Crystal record: AlSn3Cu2 (Fmm2)

This crystal was derived from Al2Cu (I4/mcm) by replacing 75% of the Al by Sn in an ordered pattern.

Method
Our DFT code relaxed the cell in r2SCAN, with our DFT code's soft PAW datasets, plane waves to 500 eV, Gaussian smearing of 0.1 eV. A copy was also relaxed with PBEsol (our DFT code), the machine-learned potential PET-OMat-S and optB86b-vdW (VASP).

Computing times, on virtual CPUs of a shared AMD EPYC server
Method | k-points | One run
r2SCAN (our DFT code) | 10×10×10 | 2.4 min on 1 CPU
PBEsol (our DFT code) | 10×10×10 | 93 s on 1 CPU
optB86b-vdW (VASP) | 10×10×10 | not given
r2SCAN+SOC (our DFT code) | 10×10×10 | 2.5 min on 2 CPUs
PET-OMat-S | n/a | under 1 s on 1 CPU
One run is the wall time to compute the 6-atom cell from scratch, at fixed geometry with those k-points, plus any analysis of its bands, orbitals and charges, which differs between methods.

The density of states is a broadened average over interpolated bands, and can be 20% or more from the value at the Fermi level itself.

Structure
data_AlSn3Cu2
_symmetry_space_group_name_H-M 'Fmm2'
_symmetry_Int_Tables_number 42
_cell_length_a 5.475
_cell_length_b 9.143
_cell_length_c 9.176
_cell_angle_alpha 90
_cell_angle_beta 90
_cell_angle_gamma 90
loop_
_atom_site_label
_atom_site_fract_x
_atom_site_fract_y
_atom_site_fract_z
Sn1 0 0.3362 0.4987
Sn2 0 0 0.3437
Al1 0 0 0.6709
Cu1 0.25 0.25 0.244

Stability
At 0 K, r2SCAN finds no imaginary vibration at the zone centre. In r2SCAN it is unstable against its elements.

Properties
Method | Formation energy (eV/atom) | Volume per atom (Å³) | Bulk modulus (GPa) | Density of states within 0.4 eV of E_F (states/eV per atom)
r2SCAN | 0.144 | 19.14 | n/a | 0.35
PBEsol | 0.007 | 18.83 | 81 | 0.38
PET-OMat-S | 0.040 | 19.77 | 62 | n/a
optB86b-vdW | 0.014 | 19.47 | n/a | 0.39

It has no band gap in r2SCAN.